Relaxed structures: Mg5Zn2O7

Hydrostatic pressure was applied to Mg5Zn2O7. The atoms and the lattice relaxed at each pressure.

Mg5Zn2O7 (I4/mmm), relaxed in r2SCAN (VASP):
{"group": "I4/mmm", "cell": {"a": 2.986, "c": 29.515}, "sites": [["Mg", "2a", 0, 0, 0], ["Mg", "4e", 0, 0, 0.2861], ["Mg", "4e", 0, 0, 0.4286], ["O", "2b", 0, 0, 0.5], ["O", "4e", 0, 0, 0.0705], ["O", "4e", 0, 0, 0.215], ["O", "4e", 0, 0, 0.3573], ["Zn", "4e", 0, 0, 0.1427]]}

Mg5Zn2O7 (I4/mmm), relaxed in PBEsol (VASP):
{"group": "I4/mmm", "cell": {"a": 2.993, "c": 29.57}, "sites": [["Mg", "2a", 0, 0, 0], ["Mg", "4e", 0, 0, 0.2863], ["Mg", "4e", 0, 0, 0.4284], ["O", "2b", 0, 0, 0.5], ["O", "4e", 0, 0, 0.0707], ["O", "4e", 0, 0, 0.2149], ["O", "4e", 0, 0, 0.3573], ["Zn", "4e", 0, 0, 0.1428]]}

Mg5Zn2O7 (I4/mmm), at 2.5 GPa, relaxed in r2SCAN (VASP):
{"group": "I4/mmm", "cell": {"a": 2.972, "c": 29.384}, "sites": [["Mg", "2a", 0, 0, 0], ["Mg", "4e", 0, 0, 0.2861], ["Mg", "4e", 0, 0, 0.4286], ["O", "2b", 0, 0, 0.5], ["O", "4e", 0, 0, 0.0705], ["O", "4e", 0, 0, 0.215], ["O", "4e", 0, 0, 0.3573], ["Zn", "4e", 0, 0, 0.1427]]}

Mg5Zn2O7 (I4/mmm), at 2.5 GPa, relaxed in PBEsol (VASP):
{"group": "I4/mmm", "cell": {"a": 2.979, "c": 29.432}, "sites": [["Mg", "2a", 0, 0, 0], ["Mg", "4e", 0, 0, 0.2862], ["Mg", "4e", 0, 0, 0.4284], ["O", "2b", 0, 0, 0.5], ["O", "4e", 0, 0, 0.0706], ["O", "4e", 0, 0, 0.2149], ["O", "4e", 0, 0, 0.3573], ["Zn", "4e", 0, 0, 0.1428]]}

Mg5Zn2O7 (I4/mmm), at 5 GPa, relaxed in r2SCAN (VASP):
{"group": "I4/mmm", "cell": {"a": 2.959, "c": 29.261}, "sites": [["Mg", "2a", 0, 0, 0], ["Mg", "4e", 0, 0, 0.2861], ["Mg", "4e", 0, 0, 0.4287], ["O", "2b", 0, 0, 0.5], ["O", "4e", 0, 0, 0.0705], ["O", "4e", 0, 0, 0.2151], ["O", "4e", 0, 0, 0.3573], ["Zn", "4e", 0, 0, 0.1427]]}

Mg5Zn2O7 (I4/mmm), at 5 GPa, relaxed in PBEsol (VASP):
{"group": "I4/mmm", "cell": {"a": 2.965, "c": 29.3}, "sites": [["Mg", "2a", 0, 0, 0], ["Mg", "4e", 0, 0, 0.2862], ["Mg", "4e", 0, 0, 0.4285], ["O", "2b", 0, 0, 0.5], ["O", "4e", 0, 0, 0.0706], ["O", "4e", 0, 0, 0.215], ["O", "4e", 0, 0, 0.3573], ["Zn", "4e", 0, 0, 0.1428]]}

Mg5Zn2O7 (I4/mmm), at 10 GPa, relaxed in r2SCAN (VASP):
{"group": "I4/mmm", "cell": {"a": 2.936, "c": 29.033}, "sites": [["Mg", "2a", 0, 0, 0], ["Mg", "4e", 0, 0, 0.2861], ["Mg", "4e", 0, 0, 0.4287], ["O", "2b", 0, 0, 0.5], ["O", "4e", 0, 0, 0.0704], ["O", "4e", 0, 0, 0.2151], ["O", "4e", 0, 0, 0.3573], ["Zn", "4e", 0, 0, 0.1427]]}

Mg5Zn2O7 (I4/mmm), at 10 GPa, relaxed in PBEsol (VASP):
{"group": "I4/mmm", "cell": {"a": 2.941, "c": 29.058}, "sites": [["Mg", "2a", 0, 0, 0], ["Mg", "4e", 0, 0, 0.2862], ["Mg", "4e", 0, 0, 0.4285], ["O", "2b", 0, 0, 0.5], ["O", "4e", 0, 0, 0.0706], ["O", "4e", 0, 0, 0.215], ["O", "4e", 0, 0, 0.3573], ["Zn", "4e", 0, 0, 0.1428]]}
